Relaxed structures from a DFT study of interstitial Zn in Si2CN4 (Aea2)

They can include metastable forms and reference structures, such as a clean host or a free molecule. Learned potentials proposed many of the starting structures, and made any amorphous part.

A periodic cell (C12N48Si24Zn, charge +2), relaxed in HSE06:
85
Lattice="10.9346 0 0 5.4673 -6.963 -7.2743 5.4673 6.963 -7.2743" pbc="T T T"
C 16.363 0.025 -14.371
C 10.95 0.001 -14.32
N 13.634 1.173 -12.345
C 13.727 -0.005 -11.991
C 19.1 -0.075 -11.884
N 18.952 1.116 -11.876
N 19.233 -1.267 -11.849
N 13.853 -1.156 -11.753
Si 13.142 -4.165 -9.697
Si 7.687 -4.122 -9.672
Si 10.424 -2.792 -9.721
Si 15.874 -2.794 -9.687
Si 11.468 2.823 -9.704
Si 16.941 2.827 -9.688
Si 8.752 4.142 -9.743
Si 14.194 4.135 -9.688
N 10.794 -1.172 -9.457
C 10.926 0.018 -9.488
N 11.06 1.209 -9.474
N 16.23 -1.172 -9.399
C 16.437 0.01 -9.419
N 16.644 1.191 -9.391
N 11.624 -3.771 -8.956
N 17.096 -3.784 -8.96
N 14.363 -3.2 -8.951
N 10.258 3.827 -8.955
N 8.899 -3.119 -8.947
N 12.979 3.153 -8.948
N 7.511 3.281 -8.944
N 15.71 3.783 -8.947
Si 5.98 -4.143 -7.299
Si 11.441 -4.105 -7.29
Si 14.175 -2.86 -7.276
Si 8.751 -2.647 -7.297
Si 13.143 2.76 -7.275
Si 7.696 2.928 -7.273
Si 10.452 4.139 -7.271
Si 15.852 4.142 -7.272
N 10.712 -5.71 -7.08
Zn 8.653 -5.491 -7.095
N 10.919 5.808 -7.067
N 5.832 -5.804 -7.015
N 13.768 -1.256 -6.962
N 8.308 -1.075 -6.986
C 13.622 -0.065 -7.028
C 8.232 0.127 -7.03
N 13.466 1.123 -7.042
N 8.155 1.318 -7.02
N 16.126 5.808 -7.028
N 7.563 -3.754 -6.582
N 12.967 -3.884 -6.54
N 15.703 -3.22 -6.533
N 10.24 -3.112 -6.529
N 6.184 3.241 -6.52
N 11.634 3.163 -6.508
N 14.362 3.72 -6.518
N 8.91 3.929 -6.521
Si 13.135 -4.216 -4.851
Si 7.683 -4.113 -4.86
Si 4.938 -2.834 -4.867
Si 6.015 2.806 -4.861
Si 10.424 -2.815 -4.829
Si 11.468 2.787 -4.827
Si 8.757 4.142 -4.815
Si 14.202 4.086 -4.846
C 5.486 -0.022 -4.66
N 5.665 1.164 -4.655
N 5.305 -1.21 -4.614
C 10.908 -0.009 -4.571
N 11.037 1.183 -4.551
N 10.775 -1.2 -4.528
N 6.175 -3.807 -4.121
N 11.628 -3.816 -4.104
N 3.432 -3.232 -4.119
N 8.906 -3.219 -4.089
N 13.013 3.069 -4.083
N 7.531 3.175 -4.103
N 4.789 3.759 -4.102
N 10.279 3.813 -4.095
N 2.947 -1.111 -2.359
N 8.328 -1.206 -2.199
C 8.164 -0.019 -2.194
C 2.794 0.037 -2.144
N 7.983 1.166 -2.131
N 2.678 1.227 -1.794

A periodic cell (C12N48Si24Zn), relaxed in DD-RSH-CAM:
85
Lattice="10.9346 0 0 5.4673 -6.963 -7.2743 5.4673 6.963 -7.2743" pbc="T T T"
Zn 13.683 0.058 -14.398
C 10.795 0.043 -14.337
C 16.55 0.003 -14.343
N 19.389 -1.135 -11.906
C 19.136 0.028 -11.932
N 18.883 1.19 -11.918
N 13.903 -1.144 -11.69
C 13.668 0.029 -11.722
N 13.433 1.201 -11.683
Si 7.684 -4.111 -9.733
Si 13.142 -4.113 -9.69
Si 10.402 -2.791 -9.684
Si 15.894 -2.812 -9.682
Si 16.935 2.833 -9.682
Si 11.447 2.855 -9.682
Si 8.722 4.16 -9.725
Si 14.199 4.176 -9.687
N 16.272 -1.178 -9.453
N 10.707 -1.139 -9.475
C 10.897 0.039 -9.484
C 16.438 0.003 -9.487
N 11.083 1.217 -9.452
N 16.609 1.184 -9.479
N 17.121 -3.779 -8.93
N 11.642 -3.72 -8.925
N 8.898 -3.194 -8.92
N 14.385 -3.186 -8.928
N 7.507 3.235 -8.927
N 12.954 3.247 -8.934
N 10.219 3.817 -8.931
N 15.7 3.772 -8.931
Si 5.977 -4.136 -7.256
Si 11.476 -4.117 -7.265
Si 8.712 -2.81 -7.252
Si 14.205 -2.777 -7.268
Si 13.132 2.845 -7.272
Si 7.688 2.861 -7.254
Si 10.421 4.184 -7.261
Si 15.863 4.165 -7.267
N 11.228 -5.779 -7.059
N 13.842 -1.143 -7.071
C 8.201 0.026 -7.064
C 13.67 0.035 -7.091
N 13.498 1.212 -7.071
N 16.134 5.823 -7.061
N 5.46 -5.732 -7.023
N 8.35 -1.16 -7.048
N 8.052 1.213 -7.041
N 10.933 5.781 -7.038
N 7.491 -3.781 -6.483
N 12.973 -3.715 -6.512
N 10.223 -3.202 -6.505
N 15.716 -3.139 -6.518
N 6.177 3.246 -6.504
N 11.619 3.193 -6.521
N 8.907 3.835 -6.486
N 14.363 3.78 -6.51
Si 13.131 -4.127 -4.855
Si 11.459 2.841 -4.851
Si 14.201 4.181 -4.851
Si 7.664 -4.135 -4.8
Si 4.936 -2.784 -4.846
Si 10.404 -2.795 -4.842
Si 5.997 2.851 -4.837
Si 8.737 4.191 -4.804
N 10.727 -1.148 -4.662
C 10.943 0.024 -4.654
N 5.235 -1.138 -4.61
C 5.46 0.032 -4.647
N 5.683 1.203 -4.643
N 11.158 1.196 -4.607
N 6.16 -3.719 -4.073
N 11.638 -3.728 -4.074
N 3.45 -3.232 -4.097
N 8.902 -3.176 -4.079
N 7.501 3.232 -4.083
N 12.943 3.287 -4.102
N 4.762 3.787 -4.078
N 10.24 3.779 -4.074
C 2.731 0.022 -2.522
N 2.612 1.207 -2.488
N 2.849 -1.161 -2.449
N 8.421 -1.14 -2.204
C 8.204 0.032 -2.227
N 7.987 1.204 -2.21

A periodic cell (C12N48Si24Zn, charge -1, atomic moments summing to 0.6 μB), relaxed in r2SCAN:
85
Lattice="10.9346 0 0 5.4673 -6.963 -7.2743 5.4673 6.963 -7.2743" pbc="T T T"
C 10.934 0.029 -14.286
C 16.397 0.027 -14.316
N 19.199 -1.194 -11.856
C 13.664 0.024 -11.891
C 19.119 0.008 -11.914
N 13.457 1.213 -11.875
N 19.034 1.209 -11.912
N 13.867 -1.166 -11.848
Si 13.141 -4.188 -9.703
Si 7.681 -4.14 -9.689
Si 10.401 -2.764 -9.691
Si 15.867 -2.833 -9.708
Si 16.912 2.805 -9.683
Si 11.489 2.89 -9.706
Si 8.704 4.123 -9.678
Si 14.21 4.291 -9.727
N 16.296 -1.212 -9.476
C 16.39 -0.01 -9.47
C 10.939 0.062 -9.471
N 11.134 1.252 -9.457
N 10.755 -1.13 -9.433
N 16.47 1.193 -9.413
N 17.085 -3.803 -8.954
N 11.621 -3.736 -8.963
N 8.878 -3.135 -8.955
N 14.345 -3.144 -8.967
N 12.997 3.266 -8.969
N 10.24 3.82 -8.951
N 15.727 3.828 -8.961
N 7.525 3.089 -8.936
C 8.183 0.021 -7.393
Si 5.998 -4.121 -7.268
Si 11.47 -4.121 -7.298
Si 14.194 -2.788 -7.295
Si 8.727 -2.738 -7.271
Si 13.145 2.875 -7.308
Si 10.393 4.172 -7.273
Si 15.875 4.181 -7.289
Si 7.672 2.753 -7.238
C 13.669 0.041 -7.081
N 13.502 1.235 -7.074
N 5.625 -5.739 -6.969
N 11.096 -5.744 -7.004
N 13.835 -1.153 -7.029
N 5.333 5.795 -6.971
N 10.737 5.8 -7.002
N 8.397 -1.127 -6.877
N 8.035 1.145 -6.729
N 7.516 -3.751 -6.536
N 12.974 -3.738 -6.526
N 10.249 -3.163 -6.541
N 15.711 -3.138 -6.529
N 6.145 3.194 -6.533
N 11.629 3.211 -6.534
N 8.879 3.795 -6.532
N 14.364 3.808 -6.524
Si 7.679 -4.101 -4.86
Si 13.139 -4.136 -4.862
Si 4.912 -2.78 -4.85
Si 10.43 -2.837 -4.865
Si 11.48 2.818 -4.865
Si 5.97 2.879 -4.854
Si 8.729 4.159 -4.857
Si 14.185 4.166 -4.854
Zn 8.217 0.352 -4.805
N 10.936 -1.232 -4.606
N 5.191 -1.128 -4.585
C 11.041 -0.032 -4.645
C 5.347 0.066 -4.606
N 11.132 1.174 -4.637
N 5.515 1.262 -4.573
N 11.625 -3.828 -4.094
N 6.164 -3.706 -4.109
N 3.409 -3.17 -4.089
N 8.917 -3.165 -4.121
N 7.499 3.196 -4.123
N 12.991 3.165 -4.1
N 10.242 3.757 -4.11
N 4.774 3.865 -4.101
C 8.227 0.077 -2.756
N 8.422 -1.08 -2.199
C 2.704 -0.016 -2.174
N 2.611 1.189 -2.159
N 2.792 -1.221 -2.133
N 8.018 1.192 -2.111

A periodic cell (C12N48Si24Zn, charge -1, atomic moments summing to 0.6 μB), relaxed in r2SCAN:
85
Lattice="10.9346 0 0 5.4673 -6.963 -7.2743 5.4673 6.963 -7.2743" pbc="T T T"
C 16.372 0.016 -14.297
N 19.296 -1.219 -11.854
C 13.668 -0.029 -11.861
C 19.13 -0.027 -11.892
N 18.937 1.163 -11.852
N 13.826 -1.224 -11.818
N 13.534 1.168 -11.82
Si 13.113 -4.183 -9.7
Si 7.696 -4.126 -9.715
Si 15.88 -2.863 -9.71
Si 10.405 -2.827 -9.711
Si 11.451 2.796 -9.703
Si 16.93 2.804 -9.706
Si 8.747 4.145 -9.714
Si 14.171 4.084 -9.704
N 10.833 -1.209 -9.487
N 16.191 -1.213 -9.451
C 10.918 -0.008 -9.49
C 16.398 -0.025 -9.466
N 10.998 1.194 -9.431
N 16.601 1.166 -9.423
N 17.118 -3.798 -8.971
N 14.365 -3.257 -8.959
N 12.975 3.098 -8.951
N 7.509 3.206 -8.959
N 15.7 3.767 -8.973
N 11.61 -3.793 -8.938
N 8.891 -3.135 -8.944
N 10.258 3.799 -8.95
Si 6.009 -4.291 -7.303
Si 11.438 -4.122 -7.254
Si 14.223 -2.889 -7.282
Si 8.711 -2.805 -7.258
Si 7.667 2.833 -7.283
Si 13.135 2.764 -7.266
Si 10.415 4.14 -7.264
Si 15.875 4.188 -7.278
N 8.095 1.212 -7.051
N 5.688 -5.883 -7.05
N 10.993 -5.742 -6.983
N 13.868 -1.252 -7.032
N 8.269 -1.193 -6.988
C 13.673 -0.062 -7.046
C 8.189 0.01 -7.046
N 13.489 1.13 -7.008
N 5.284 5.77 -6.961
N 10.812 5.774 -7.008
N 7.526 -3.828 -6.536
N 12.974 -3.819 -6.527
N 15.731 -3.266 -6.545
N 10.259 -3.088 -6.512
N 6.144 3.144 -6.542
N 11.612 3.135 -6.53
N 14.355 3.736 -6.538
N 8.885 3.802 -6.53
C 10.916 -0.02 -4.969
Si 7.674 -4.181 -4.865
Si 4.944 -2.875 -4.883
Si 5.993 2.788 -4.87
Si 14.203 4.121 -4.873
Si 13.126 -4.172 -4.849
Si 10.405 -2.753 -4.814
Si 11.461 2.739 -4.846
Si 8.732 4.121 -4.843
C 5.468 -0.041 -4.656
N 5.301 -1.235 -4.649
N 5.634 1.153 -4.604
N 11.129 1.127 -4.453
N 10.768 -1.145 -4.305
N 6.163 -3.808 -4.1
N 11.612 -3.794 -4.107
N 3.428 -3.211 -4.109
N 8.878 -3.194 -4.108
N 7.51 3.138 -4.104
N 12.983 3.164 -4.116
N 4.773 3.738 -4.101
N 10.25 3.752 -4.112
Zn 10.952 -0.357 -2.381
N 2.931 -1.174 -2.212
C 8.081 -0.066 -2.181
C 2.841 0.032 -2.22
N 7.924 1.128 -2.16
N 2.736 1.232 -2.18
N 8.249 -1.262 -2.148
C 10.961 -0.077 -0.332
